Computed properties of YRh4P3 (P4/mmm)

This crystal was derived from CaRh4P3 (P4/mmm) by replacing Ca by Y.

The DFT code relaxed the cell in r2SCAN, with the DFT code's soft PAW datasets, plane waves to 500 eV, Gaussian smearing of 0.1 eV. That geometry also served for the hybrid HSE06. A copy was also relaxed with PBEsol.

Computing times, on virtual CPUs of a shared AMD EPYC server
Method | k-points | One run
r2SCAN | 10×10×5 | 52 s on 1 CPU
PBEsol | 10×10×5 | 28 s on 1 CPU
r2SCAN+SOC | 10×10×5 | 61 s on 2 CPUs
HSE06 | 8×8×4 | 62 s on 4 CPUs
PBEsol+DMFT (w2dynamics) | 10×10×4 | not given
One run is the wall time to compute the 8-atom cell from scratch, at fixed geometry with those k-points, plus any analysis of its bands, orbitals and charges, which differs between methods. DMFT's k-points and times are for primitive cells, which can have fewer atoms, and one run covers its bands and all the iterations of its loop.

The formation energy's elemental references include orthorhombic P. The resistivity is only the part that phonons cause in a perfect, ordered crystal, by the Boltzmann equation with harmonic phonons and no thermal expansion. In tests, half of 74 compounds measured 1.1 to 2 times r2SCAN's value, or 1.2 to 2.1 times PBEsol's, in part from their defects. A quarter measured more, carbides often several times as much, and a few about a third less than was computed. The mean over directions is the inverse of the mean conductivity, and is near a polycrystal's value. HSE06 tends to make a metal's bands too wide and its moments too large, so a GGA is often nearer to measurement. The density of states is a broadened average over interpolated bands, and can be 20% or more from the value at the Fermi level itself.

The crystal is tetragonal, P4/mmm (No. 123), with a = 3.950 Å, c = 7.626 Å. Its sites are P 1b (0, 0, 1/2), 2h (1/2, 1/2, 0.148); Y 1a (0, 0, 0); Rh 4i (0, 1/2, 0.316).

Property | Method and value
Formation energy (eV/atom) | r2SCAN gives −1.059, PBEsol gives −1.045
Volume per atom (Å³) | r2SCAN gives 14.87, PBEsol gives 14.62
Resistivity from phonons at 300 K (mean over directions), in μΩ cm | r2SCAN gives 28.8, PBEsol gives 24.8
Bulk modulus (GPa) | PBEsol gives 204
Density of states at E_F (states/eV per atom) | r2SCAN gives 0.42, HSE06 gives 0.30, PBEsol gives 0.43

It has no band gap in r2SCAN. It has none in HSE06 either. Dynamical mean-field theory (PBEsol+DMFT in w2dynamics; U = 4.5 eV and J = 0.67 eV on Rh d; a static U of 2 eV on P p) describes the paramagnet at 600 K. Such results depend on U and J, and some true Mott insulators stay metals. The paramagnet is a Fermi liquid. It has a mass enhancement of 1.1 and no large unscreened d moment.

At 0 K, r2SCAN finds no imaginary vibration in a supercell of 144 atoms.